Computed properties of PbZrN2 (I-42d)

This crystal was derived from BaZrN2 (I-42d) by replacing Ba by Pb.

How was it computed?
The geometry is from r2SCAN (VASP, 520 eV cutoff) under symmetry constraints. Values from the hybrid HSE06 (VASP) and PBEsol (VASP) follow a separate relaxation.

Computing times, on virtual CPUs of a shared Intel Xeon server
Method | k-points | One run
r2SCAN (VASP) | 6×6×6 | not given
PBEsol (VASP) | 6×6×6 | not given
GLLB-SC (GPAW) | 6×6×6 | 3.6 min on 2 CPUs
OFR2 (VASP) | 6×6×6 | not given
r2SCANh (VASP) | 4×4×4 | not given
HSE06 (VASP) | 3×3×3 | not given
One run is the wall time to compute the 8-atom cell from scratch, at fixed geometry with those k-points, plus any analysis of its bands, orbitals and charges, which differs between methods. Semilocal runs correct the energies, forces and stresses of HSE06 (VASP) for a coarse k-mesh, and a single run's time leaves them out.

The cell's proportions changed by 23% as it relaxed. A machine-learned potential finds that this structure, once disturbed, distorts and gains at least 112 meV per atom. Spin-orbit coupling is left out of the properties listed below, though the crystal holds Pb. The HSE06 k-mesh is coarse, which can put its gap about 0.05 eV off.

Where are the atoms?
data_PbZrN2
_symmetry_space_group_name_H-M 'I-42d'
_symmetry_Int_Tables_number 122
_cell_length_a 5.554
_cell_length_b 5.554
_cell_length_c 9.659
_cell_angle_alpha 90
_cell_angle_beta 90
_cell_angle_gamma 90
loop_
_atom_site_label
_atom_site_fract_x
_atom_site_fract_y
_atom_site_fract_z
N1 0.25 0.1737 0.375
Zr1 0 0 0.5
Pb1 0 0 0

What does the calculation predict?
Property | Method and value
Band gap (eV) | r2SCAN gives 0.38, HSE06 gives 0.69, PBEsol gives 0.07
Formation energy (eV/atom) | r2SCAN gives −0.685, HSE06 gives −0.525, PBEsol gives −0.580
Volume per atom (Å³) | r2SCAN gives 18.62, HSE06 gives 18.49, PBEsol gives 18.25
Harmonic-mean electron mass (m_e) | r2SCAN gives 0.481, HSE06 gives 0.464
Harmonic-mean hole mass (m_e) | r2SCAN gives 0.69, HSE06 gives 0.64

In r2SCAN the gap is indirect; the valence edge is mainly N p; the conduction edge is mainly Zr d and Pb p. GLLB-SC in the program GPAW disagrees on the band gap, giving 1.13 eV.

What is known of its stability?
At 0 K, r2SCAN finds a vibration that is very soft or unstable.